Relaxed structures: Zn3Ga2Sn3N8

The amount of C in Zn3Ga2Sn3N8 was varied, by putting it in place of one N atom (next to 1 Ga, 2 Sn and 1 Zn) in cells of 32 and 16 atoms. In each cell the atoms and the lattice relaxed.

Zn3Ga2Sn3N8 (P-4), relaxed in PBEsol (our DFT code):
{"group": "P-4", "cell": {"a": 4.694, "c": 9.363}, "sites": [["Ga", "1a", 0, 0, 0], ["Ga", "1b", 0, 0, 0.5], ["N", "4h", 0.2375, 0.751, 0.8813], ["N", "4h", 0.2404, 0.2407, 0.6227], ["Sn", "1d", 0.5, 0.5, 0.5], ["Sn", "2g", 0, 0.5, 0.2371], ["Zn", "1c", 0.5, 0.5, 0], ["Zn", "2g", 0, 0.5, 0.7601]]}

Zn3Ga2Sn3N8 (P-4), relaxed in vdW-DF3-opt1 (Quantum ESPRESSO):
{"group": "P-4", "cell": {"a": 4.71, "c": 9.397}, "sites": [["Ga", "1a", 0, 0, 0], ["Ga", "1b", 0, 0, 0.5], ["N", "4h", 0.2374, 0.7508, 0.8814], ["N", "4h", 0.2401, 0.2408, 0.6228], ["Sn", "1d", 0.5, 0.5, 0.5], ["Sn", "2g", 0, 0.5, 0.237], ["Zn", "1c", 0.5, 0.5, 0], ["Zn", "2g", 0, 0.5, 0.7601]]}

Zn3Ga2Sn3N8 (P-4), relaxed in r2SCAN+SOC (our DFT code):
{"group": "P-4", "cell": {"a": 4.702, "c": 9.374}, "sites": [["Ga", "1a", 0, 0, 0], ["Ga", "1b", 0, 0, 0.5], ["N", "4h", 0.238, 0.7531, 0.8809], ["N", "4h", 0.2398, 0.7579, 0.378], ["Sn", "1d", 0.5, 0.5, 0.5], ["Sn", "2g", 0, 0.5, 0.2375], ["Zn", "1c", 0.5, 0.5, 0], ["Zn", "2g", 0, 0.5, 0.7605]]}

Zn3Ga2Sn3N8 (P-4), relaxed in HSE06 (our DFT code):
{"group": "P-4", "cell": {"a": 4.703, "c": 9.369}, "sites": [["Ga", "1a", 0, 0, 0], ["Ga", "1b", 0, 0, 0.5], ["N", "4h", 0.2389, 0.7554, 0.8801], ["N", "4h", 0.2389, 0.7552, 0.3787], ["Sn", "1d", 0.5, 0.5, 0.5], ["Sn", "2g", 0, 0.5, 0.2382], ["Zn", "1c", 0.5, 0.5, 0], ["Zn", "2g", 0, 0.5, 0.7605]]}

Zn3Ga2Sn3N8 (P-4), relaxed in LDA (CP2K):
{"group": "P-4", "cell": {"a": 4.651, "c": 9.282}, "sites": [["Ga", "1a", 0, 0, 0], ["Ga", "1b", 0, 0, 0.5], ["N", "4h", 0.2395, 0.7523, 0.88], ["N", "4h", 0.2409, 0.7553, 0.3774], ["Sn", "1d", 0.5, 0.5, 0.5], ["Sn", "2g", 0, 0.5, 0.2372], ["Zn", "1c", 0.5, 0.5, 0], ["Zn", "2g", 0, 0.5, 0.7594]]}

C substituting for N (next to 1 Ga, 2 Sn and 1 Zn) in Zn3Ga2Sn3N8 (P-4), 6.25% C, relaxed in r2SCAN (our DFT code):
32
Lattice="4.6988 4.706 0.0011 -4.6775 4.6847 -0.0083 -0.0013 -4.7024 9.4512" pbc="T T T"
Ga 0.011 4.708 -0.002
Zn 2.351 7.048 0.003
N -1.114 1.149 1.114
N -3.583 3.535 1.102
N 1.135 3.539 1.116
N -1.115 5.877 1.102
Sn -2.315 4.665 2.232
Zn -0.005 2.352 2.262
Sn 2.353 4.707 2.262
Zn 0.023 7.037 2.265
C -1.072 3.548 3.543
N 1.127 1.126 3.563
N 3.563 3.571 3.573
N 1.153 5.83 3.58
Ga 0 -0.011 4.732
Sn -2.316 2.345 4.716
Sn 2.351 2.343 4.722
Ga 0.021 4.688 4.722
N 1.115 -1.143 5.894
N -1.125 1.104 5.902
N 3.572 1.153 5.896
N 1.167 3.561 5.905
Sn -0.006 -2.345 7.204
Zn -2.332 -0.015 7.187
Zn 2.346 0.002 7.165
Sn 0.014 2.338 7.184
N -3.525 1.109 8.323
N 1.171 1.117 8.324
N -1.15 3.57 8.3
N -1.156 -1.126 8.353
Zn -2.33 2.336 9.424
Ga 0.011 4.682 9.427

C substituting for N (next to 1 Ga, 2 Sn and 1 Zn) in Zn3Ga2Sn3N8 (P-4), 6.25% C, relaxed in PBEsol (our DFT code):
32
Lattice="4.6896 4.6972 0.0011 -4.6671 4.6747 -0.0081 -0.0022 -4.6928 9.4403" pbc="T T T"
Ga 0.012 4.699 -0.002
Zn 2.347 7.034 0.003
N -1.11 1.157 1.111
N -3.577 3.517 1.1
N 1.132 3.522 1.112
N -1.11 5.874 1.1
Sn -2.308 4.654 2.229
Zn -0.003 2.347 2.263
Sn 2.347 4.699 2.257
Zn 0.024 7.022 2.267
C -1.063 3.536 3.534
N 1.117 1.128 3.552
N 3.563 3.56 3.563
N 1.143 5.824 3.571
Ga 0 -0.01 4.726
Sn -2.31 2.342 4.709
Sn 2.346 2.339 4.716
Ga 0.021 4.678 4.716
N 1.118 -1.132 5.892
N -1.127 1.095 5.9
N 3.56 1.143 5.895
N 1.169 3.563 5.903
Sn -0.007 -2.34 7.198
Zn -2.327 -0.015 7.176
Zn 2.34 0.003 7.153
Sn 0.014 2.333 7.178
N -1.164 -1.122 8.347
N -3.508 1.105 8.317
N 1.178 1.114 8.317
N -1.158 3.565 8.293
Zn -2.324 2.331 9.413
Ga 0.011 4.672 9.416

C substituting for N (next to 1 Ga, 2 Sn and 1 Zn) in Zn3Ga2Sn3N8 (P-4), 6.25% C, relaxed in vdW-DF3-opt1 (Quantum ESPRESSO):
32
Lattice="4.7061 4.7132 0.0008 -4.6841 4.6912 -0.0079 -0.0025 -4.7091 9.4724" pbc="T T T"
Ga 0.012 4.715 -0.002
Zn 2.355 7.058 0.003
N -1.112 1.162 1.114
N -3.59 3.529 1.103
N 1.135 3.533 1.115
N -1.114 5.895 1.103
Sn -2.316 4.67 2.237
Zn -0.004 2.356 2.271
Sn 2.356 4.715 2.264
Zn 0.023 7.047 2.275
C -1.065 3.549 3.546
N 1.12 1.133 3.564
N 3.577 3.572 3.574
N 1.146 5.845 3.582
Ga 0 -0.01 4.742
Sn 2.354 2.347 4.732
Sn -2.319 2.351 4.724
Ga 0.018 4.693 4.73
N 1.122 -1.135 5.913
N -1.133 1.098 5.92
N 3.572 1.146 5.915
N 1.172 3.577 5.923
Sn -0.007 -2.348 7.223
Zn -2.336 -0.015 7.2
Zn 2.348 0.002 7.177
Sn 0.013 2.341 7.203
N -3.52 1.108 8.347
N 1.183 1.117 8.346
N -1.163 3.578 8.323
N -1.169 -1.125 8.376
Zn -2.333 2.339 9.446
Ga 0.011 4.688 9.449

C substituting for N (next to 1 Ga, 2 Sn and 1 Zn) in Zn3Ga2Sn3N8 (P-4), 6.25% C, relaxed in r2SCAN+SOC (our DFT code):
32
Lattice="4.6981 4.7053 0.0011 -4.6769 4.684 -0.0084 -0.0013 -4.7018 9.4506" pbc="T T T"
Ga 0.011 4.708 -0.002
Zn 2.351 7.046 0.003
N -1.114 1.149 1.115
N -3.582 3.534 1.102
N 1.135 3.538 1.116
N -1.115 5.876 1.102
Sn -2.314 4.665 2.232
Zn -0.005 2.352 2.262
Sn 2.352 4.707 2.263
Zn 0.023 7.036 2.265
C -1.072 3.547 3.543
N 1.127 1.126 3.563
N 3.563 3.571 3.573
N 1.153 5.829 3.58
Ga 0 -0.011 4.732
Sn -2.316 2.345 4.715
Sn 2.351 2.343 4.722
Ga 0.021 4.687 4.722
N 1.115 -1.142 5.893
N -1.125 1.104 5.901
N 3.571 1.153 5.896
N 1.167 3.561 5.904
Sn -0.006 -2.344 7.203
Zn -2.331 -0.015 7.187
Zn 2.345 0.002 7.165
Sn 0.014 2.337 7.183
N -3.525 1.109 8.322
N 1.171 1.117 8.323
N -1.15 3.57 8.299
N -1.155 -1.126 8.352
Zn -2.329 2.336 9.424
Ga 0.011 4.681 9.426

C substituting for N (next to 1 Ga, 2 Sn and 1 Zn) in Zn3Ga2Sn3N8 (P-4), 6.25% C, relaxed in HSE06 (our DFT code):
32
Lattice="4.706 4.7183 0.0004 -4.6751 4.6875 -0.0167 0.0017 -4.7191 9.4468" pbc="T T T"
Zn 2.359 7.059 -0.008
N -1.121 1.136 1.123
N -3.58 3.548 1.1
N 1.135 3.565 1.129
N -1.113 5.876 1.099
Zn 0.009 2.343 2.231
Sn -2.31 4.67 2.207
Sn 2.363 4.714 2.265
Zn 0.032 7.048 2.254
N 1.145 1.123 3.57
C -1.087 3.564 3.552
N 3.558 3.58 3.578
N 1.178 5.832 3.581
Ga 0.003 -0.021 4.732
Sn -2.312 2.332 4.713
Sn 2.364 2.345 4.72
Ga 0.042 4.695 4.721
N 1.116 -1.163 5.884
N -1.112 1.113 5.889
N 3.584 1.166 5.885
N 1.171 3.545 5.892
Sn -0.002 -2.356 7.198
Zn -2.326 -0.026 7.185
Zn 2.355 -0.003 7.162
Sn 0.022 2.334 7.174
N -1.138 -1.139 8.338
N -3.535 1.103 8.305
N 1.167 1.116 8.307
N -1.133 3.565 8.283
Ga 0.017 0 9.433
Zn -2.321 2.328 9.405
Ga 0.022 4.679 9.41

C substituting for N (next to 1 Ga, 2 Sn and 1 Zn) in Zn3Ga2Sn3N8 (P-4), 6.25% C, relaxed in LDA (CP2K):
32
Lattice="4.6472 4.6544 0.0005 -4.6262 4.6335 -0.0089 -0.0012 -4.6522 9.3538" pbc="T T T"
Ga 0.011 4.657 -0.003
Zn 2.324 6.971 0.002
N -1.108 1.142 1.114
N -3.537 3.492 1.1
N 1.129 3.496 1.114
N -1.109 5.817 1.099
Sn -2.284 4.61 2.211
Sn 2.328 4.655 2.238
Zn -0.003 2.327 2.252
Zn 0.024 6.958 2.253
N 1.127 1.12 3.522
C -1.078 3.504 3.504
N 3.514 3.526 3.53
N 1.151 5.769 3.537
Ga 0.002 -0.01 4.683
Sn -2.29 2.32 4.662
Sn 2.327 2.318 4.674
Ga 0.016 4.631 4.667
N 1.109 -1.143 5.837
N -1.118 1.105 5.844
N 3.528 1.15 5.839
N 1.156 3.51 5.847
Sn -0.006 -2.321 7.129
Zn -2.306 -0.016 7.101
Zn 2.32 0.002 7.079
Sn 0.013 2.312 7.111
N -3.483 1.103 8.228
N 1.162 1.111 8.228
N -1.142 3.525 8.205
N -1.147 -1.123 8.257
Zn -2.303 2.309 9.326
Ga 0.011 4.63 9.329

C substituting for N (next to 1 Ga, 2 Sn and 1 Zn) in Zn3Ga2Sn3N8 (P-4), 12.5% C, relaxed in r2SCAN (our DFT code):
16
Lattice="-0.0209 -4.7153 0.0104 4.691 0.0209 0.0175 0.0347 -0.0206 9.441" pbc="T T T"
N 3.546 -3.517 1.118
N 1.1 -1.145 1.106
Zn 4.685 -2.345 2.28
Sn 2.367 -0.009 2.258
N 1.123 -3.578 3.586
C 3.611 -1.137 3.561
Sn 2.371 -2.363 4.727
Ga 0.024 -0.024 4.73
N 3.564 -3.584 5.939
N 1.16 -1.151 5.925
Sn 4.699 -2.351 7.21
Zn 2.371 -0.008 7.179
N 1.167 -3.596 8.336
N 3.543 -1.12 8.347
Zn 2.358 -2.37 9.444
Ga 4.694 -4.707 9.454

C substituting for N (next to 1 Ga, 2 Sn and 1 Zn) in Zn3Ga2Sn3N8 (P-4), 12.5% C, relaxed in PBEsol (our DFT code):
16
Lattice="-0.0195 -4.7031 0.0093 4.6802 0.0195 0.0165 0.0327 -0.0184 9.4313" pbc="T T T"
N 3.54 -3.5 1.114
N 1.098 -1.154 1.103
Zn 4.674 -2.34 2.281
Sn 2.362 -0.01 2.256
N 1.112 -3.563 3.574
C 3.61 -1.139 3.551
Sn 2.365 -2.355 4.719
Ga 0.022 -0.023 4.723
N 3.55 -3.582 5.935
N 1.16 -1.138 5.923
Sn 4.688 -2.344 7.203
Zn 2.364 -0.007 7.168
N 1.174 -3.587 8.329
N 3.524 -1.115 8.34
Ga 4.684 -4.695 9.444
Zn 2.352 -2.362 9.434

C substituting for N (next to 1 Ga, 2 Sn and 1 Zn) in Zn3Ga2Sn3N8 (P-4), 12.5% C, relaxed in vdW-DF3-opt1 (Quantum ESPRESSO):
16
Lattice="-0.0189 -4.7193 0.0097 4.6973 0.0189 0.0162 0.0321 -0.0192 9.4646" pbc="T T T"
N 3.554 -3.511 1.117
N 1.102 -1.158 1.106
Zn 4.691 -2.348 2.289
Sn 2.371 -0.011 2.264
N 1.116 -3.575 3.587
C 3.625 -1.144 3.563
Sn 2.374 -2.363 4.735
Ga 0.02 -0.024 4.739
N 1.164 -1.142 5.944
N 3.563 -3.596 5.956
Sn 4.704 -2.354 7.229
Zn 2.372 -0.008 7.193
N 1.178 -3.601 8.359
N 3.536 -1.119 8.369
Ga 4.701 -4.712 9.478
Zn 2.361 -2.372 9.467

C substituting for N (next to 1 Ga, 2 Sn and 1 Zn) in Zn3Ga2Sn3N8 (P-4), 12.5% C, relaxed in r2SCAN+SOC (our DFT code):
16
Lattice="-0.021 -4.7149 0.0104 4.6903 0.0211 0.0174 0.0346 -0.0207 9.4398" pbc="T T T"
N 3.545 -3.516 1.118
N 1.1 -1.145 1.107
Zn 4.684 -2.344 2.279
Sn 2.367 -0.009 2.258
N 1.123 -3.577 3.586
C 3.61 -1.137 3.561
Sn 2.371 -2.363 4.726
Ga 0.025 -0.024 4.729
N 3.563 -3.584 5.938
N 1.16 -1.151 5.924
Sn 4.699 -2.351 7.209
Zn 2.371 -0.008 7.179
N 1.166 -3.596 8.335
N 3.543 -1.12 8.346
Zn 2.358 -2.37 9.443
Ga 4.693 -4.706 9.452

C substituting for N (next to 1 Ga, 2 Sn and 1 Zn) in Zn3Ga2Sn3N8 (P-4), 12.5% C, relaxed in HSE06 (our DFT code):
16
Lattice="-0.0291 -4.7308 0.01 4.6906 0.0291 0.0265 0.0528 -0.0199 9.4317" pbc="T T T"
N 3.534 -3.531 1.132
N 1.095 -1.125 1.122
Zn 0 -2.387 2.239
Sn 2.369 -0.003 2.253
N 1.141 -3.59 3.596
C 3.599 -1.117 3.582
Sn 2.38 -2.376 4.731
Ga 0.042 -0.023 4.733
N 3.577 -3.575 5.936
N 1.169 -1.168 5.914
Sn 4.708 -2.352 7.209
Zn 2.386 -0.005 7.18
N 1.162 -3.599 8.323
N 3.568 -1.119 8.341
Ga 4.699 -4.712 9.445
Zn 2.368 -2.377 9.432

C substituting for N (next to 1 Ga, 2 Sn and 1 Zn) in Zn3Ga2Sn3N8 (P-4), 12.5% C, relaxed in LDA (CP2K):
16
Lattice="-0.0203 -4.6644 0.0113 4.6392 0.0203 0.0176 0.0349 -0.0225 9.3371" pbc="T T T"
N 3.5 -3.473 1.118
N 1.094 -1.136 1.106
Zn -0.001 -2.342 2.25
Sn 2.347 -0.013 2.237
N 1.121 -3.536 3.542
C 3.557 -1.131 3.52
Sn 2.348 -2.337 4.672
Ga 0.022 -0.029 4.672
N 3.52 -3.536 5.877
N 1.151 -1.151 5.863
Sn 4.647 -2.327 7.131
Zn 2.345 -0.01 7.089
N 1.158 -3.551 8.236
N 3.5 -1.115 8.248
Zn 2.332 -2.347 9.341
Ga 4.644 -4.657 9.352
